Relaxed structures: TiTaSi2

One point defect at a time was put into TiTaSi2: Si vacancy; Ta-on-Ti antisite; Ta vacancy. The perfect cell has 36 atoms. Its lattice was held, and the atoms relaxed.

A neutral Si vacancy in TiTaSi2 (P-6m2), 36-atom cell, relaxed in PBEsol (VASP):
35
Lattice="0 -8.2648 0 -7.5533 0 4.3609 -7.5533 0 -4.3609" pbc="T T T"
Ti -9.84 -7.948 -2.872
Si -7.822 -6.238 -2.872
Ta -9.873 -4.435 -2.872
Si -8.594 -2.02 -2.872
Si -5.532 -2.022 -1.585
Ta -12.387 -4.008 -1.435
Ta -7.369 -4.018 -1.427
Ti -12.393 -0.124 -1.448
Ti -7.363 -0.109 -1.423
Si -10.914 -6.25 -1.163
Si -5.816 -6.239 -1.155
Si -8.374 -6.242 -0.267
Si -13.37 -6.239 -0.227
Si -3.36 -6.25 -0.22
Ta -14.922 -4.018 0.044
Ta -9.896 -4.037 0.008
Ti -14.916 -0.109 0.04
Ti -9.912 -0.11 -0.009
Ta -4.834 -4.008 0.052
Si -8.201 -2.025 0.148
Ti -4.84 -0.124 0.065
Si -13.086 -2.022 0.203
Ti -12.386 -8.064 1.489
Ti -7.417 -8.082 1.489
Si -10.397 -6.246 1.489
Si -5.44 -6.24 1.489
Ta -12.394 -4.326 1.489
Ta -7.396 -4.305 1.489
Si -10.838 -2.031 1.489
Si -5.991 -2.021 1.489
Si -3.437 -2.018 1.489
Si -8.201 -2.025 2.831
Ta -9.896 -4.037 2.971
Ti -9.912 -0.11 2.987
Si -8.374 -6.242 3.245

A neutral Ta-on-Ti antisite in TiTaSi2 (P-6m2), 36-atom cell, relaxed in PBEsol (VASP):
{"group": "P-6m2", "cell": {"a": 8.722, "c": 8.265}, "sites": [["Si", "6n", 0.223, 0.446, 0.2461], ["Si", "6n", 0.2259, 0.113, 0.2462], ["Si", "6n", 0.5557, 0.1113, 0.246], ["Ta", "1a", 0, 0, 0], ["Ta", "1b", 0, 0, 0.5], ["Ta", "1d", "1/3", "2/3", 0.5], ["Ta", "1f", "2/3", "1/3", 0.5], ["Ta", "6m", 0.0003, 0.3334, 0.5], ["Ti", "1c", "1/3", "2/3", 0], ["Ti", "1e", "2/3", "1/3", 0], ["Ti", "6l", 0.001, 0.3358, 0]]}

A neutral Ta vacancy in TiTaSi2 (P-6m2), 36-atom cell, relaxed in PBEsol (VASP):
{"group": "P-6m2", "cell": {"a": 8.722, "c": 8.265}, "sites": [["Si", "6n", 0.2038, 0.1019, 0.2514], ["Si", "6n", 0.2197, 0.4393, 0.2473], ["Si", "6n", 0.5546, 0.1092, 0.2474], ["Ta", "1d", "1/3", "2/3", 0.5], ["Ta", "1f", "2/3", "1/3", 0.5], ["Ta", "6m", 0.3269, 0.0023, 0.5], ["Ti", "1a", 0, 0, 0], ["Ti", "1c", "1/3", "2/3", 0], ["Ti", "1e", "2/3", "1/3", 0], ["Ti", "6l", 0.3335, 0.002, 0]]}
